Relaxed structures: Al7Mo

One point defect at a time was put into Al7Mo: C interstitial; H interstitial. The perfect cell has 32 atoms. Its lattice was held, and the atoms relaxed.

A neutral C interstitial in Al7Mo (Pm-3), 32-atom cell, relaxed in PBEsol (GPAW):
{"group": "R3", "cell": {"a": 14.195, "c": 8.693}, "sites": [["Al", "3a", 0, 0, 0.0159], ["Al", "9b", 0.0013, 0.3731, 0.7462], ["Al", "9b", 0.0045, 0.8782, 0.7532], ["Al", "9b", 0.0422, 0.8257, 0.0877], ["Al", "9b", 0.044, 0.2088, 0.5812], ["Al", "9b", 0.0463, 0.711, 0.5808], ["Al", "9b", 0.1437, 0.0004, 0.2493], ["Al", "9b", 0.1652, 0.7103, 0.0773], ["Al", "9b", 0.1654, 0.457, 0.5826], ["Al", "9b", 0.1665, 0.8308, 0.3312], ["C", "3a", 0, 0, 0.244], ["Mo", "3a", 0, 0, 0.4839], ["Mo", "9b", 0.0011, 0.5005, 0.4986]]}

A neutral H interstitial in Al7Mo (Pm-3), 32-atom cell, relaxed in PBEsol (GPAW):
{"group": "R3", "cell": {"a": 14.195, "c": 8.693}, "sites": [["Al", "3a", 0, 0, 0.0041], ["Al", "9b", 0.0005, 0.1397, 0.2527], ["Al", "9b", 0.001, 0.3737, 0.7449], ["Al", "9b", 0.0033, 0.8782, 0.7494], ["Al", "9b", 0.0399, 0.8319, 0.081], ["Al", "9b", 0.0436, 0.7081, 0.5818], ["Al", "9b", 0.0449, 0.2089, 0.5794], ["Al", "9b", 0.1654, 0.7065, 0.0756], ["Al", "9b", 0.166, 0.4588, 0.5829], ["Al", "9b", 0.1682, 0.829, 0.3293], ["H", "3a", 0, 0, 0.2889], ["Mo", "3a", 0, 0, 0.4921], ["Mo", "9b", 0.001, 0.5003, 0.4974]]}
